Crystal record: ZnScTlSSe3 (P1)

ZnScTlSSe3 was derived from ZnIn2SSe3 (P1) by replacing 50% of the In by Sc in an ordered pattern, then replacing In by Tl.

Our DFT code relaxed the cell in r2SCAN, with our DFT code's soft PAW datasets, plane waves to 500 eV, Gaussian smearing of 0.02 eV. That geometry also served for the hybrid HSE06 (VASP). A copy was also relaxed with PBEsol (our DFT code).

Computing times, on virtual CPUs of a shared AMD EPYC server
Method | k-points | One run
r2SCAN (our DFT code) | 5×5×5 | 2 min on 1 CPU
PBEsol (our DFT code) | 5×5×5 | 78 s on 1 CPU
mBJ (VASP) | 5×5×5 | not given
r2SCANh (our DFT code) | 3×3×3 | 2.3 min on 1 CPU
HSE06 (VASP) | 3×3×3 | not given
One run is the wall time to compute the 7-atom cell from scratch, at fixed geometry with those k-points, plus any analysis of its bands, orbitals and charges, which differs between methods.

Spin-orbit coupling is left out of the properties listed below, though the crystal holds Tl. The formation energy's elemental references include the S8 molecule.

Property | Method and value
Band gap (eV) | r2SCAN gives 1.39, HSE06 gives 1.96, PBEsol gives 0.97
Formation energy (eV/atom) | r2SCAN gives −0.927, PBEsol gives −0.738
Volume per atom (Å³) | r2SCAN gives 27.37, PBEsol gives 26.13
Mean static permittivity | r2SCAN gives 12.0
Bulk modulus (GPa) | PBEsol gives 27

In r2SCAN the gap is indirect; the valence edge is mainly Se p; the conduction edge is mainly Sc d, Tl s and Se p. mBEEF in the program VASP has no result, as its relaxation didn't settle in 14 steps.

At 0 K, r2SCAN finds no imaginary vibration at the zone centre.

The crystal is triclinic (P1). Its primitive cell in POSCAR format:
ZnScTlSSe3
1.0
5.7025 -0.038 0.0061
0.0359 5.7885 0.0202
2.8313 2.8337 5.8161
S Zn Se Sc Tl
1 1 3 1 1
Direct
0.8911 0.3615 0.768
0.9996 0.0003 0.0015
0.1477 0.0862 0.2546
0.3455 0.8555 0.7546
0.6095 0.6506 0.2575
0.5154 0.4918 0.9964
0.7573 0.2451 0.5031